Relaxed structures: Hf2WTiO8

In Hf2WTiO8, one Hf atom in 4 was replaced by Er or Ta. All runs used one cell of 24 atoms, in which the atoms and the lattice relaxed.

Ta substituting for Hf in Hf2WTiO8 (Cmmm), 1 in 4, relaxed in LDA (VASP) (doubtful: the cells may differ in a second way, such as a distortion that only some of them made, so their differences needn't come from the stated change):
24
Lattice="0 -6.6461 0 -6.7426 0 0 3.3713 -3.323 -6.0789" pbc="T T T"
O -3.371 -8.001 -6.065
O -3.371 -5.292 -6.065
Ti 0 -6.646 -6.032
Hf -3.371 -6.646 -4.556
Hf 0 -3.323 -4.575
O -1.298 -6.646 -4.543
O 1.298 -6.646 -4.543
O -2.074 -3.323 -4.517
O 2.074 -3.323 -4.517
O 0 -4.678 -3.052
W -3.371 -3.323 -3.062
O 0 -1.968 -3.052
O -3.371 -7.993 -2.965
W 0 -6.646 -2.959
O -3.371 -5.3 -2.965
O -5.338 -6.646 -1.584
O -1.405 -6.646 -1.584
O -4.669 -3.323 -1.557
O -2.074 -3.323 -1.557
Ta -3.371 -6.646 -1.47
Hf 0 -3.323 -1.491
Ti 0 -6.646 -0.15
O -3.371 -5.294 -0.043
O -3.371 -1.352 -0.043
